Relaxed structures: NaHF2

In NaHF2, every Na atom was replaced by Li or Ag. Each began in the structure of NaHF2, and the atoms and the lattice relaxed within its symmetry.

NaHF2 (R-3m), relaxed in r2SCAN+D3(BJ) (GPAW):
{"group": "R-3m", "cell": {"a": 3.402, "c": 13.748}, "sites": [["F", "6c", 0, 0, 0.4174], ["H", "3b", 0, 0, 0.5], ["Na", "3a", 0, 0, 0]]}

LiHF2 (R-3m), relaxed in PBEsol (VASP):
{"group": "R-3m", "cell": {"a": 2.976, "c": 13.155}, "sites": [["F", "6c", 0, 0, 0.4131], ["H", "3b", 0, 0, 0.5], ["Li", "3a", 0, 0, 0]]}

LiHF2 (R-3m), relaxed in r2SCAN+D3(BJ) (GPAW):
{"group": "R-3m", "cell": {"a": 2.958, "c": 13.162}, "sites": [["F", "6c", 0, 0, 0.4137], ["H", "3b", 0, 0, 0.5], ["Li", "3a", 0, 0, 0]]}

AgHF2 (R-3m), held on the lattice of NaHF2, relaxed in PBE (Quantum ESPRESSO):
{"group": "R-3m", "cell": {"a": 3.542, "c": 13.91}, "sites": [["Ag", "3a", 0, 0, 0], ["F", "6c", 0, 0, 0.4192], ["H", "3b", 0, 0, 0.5]]}
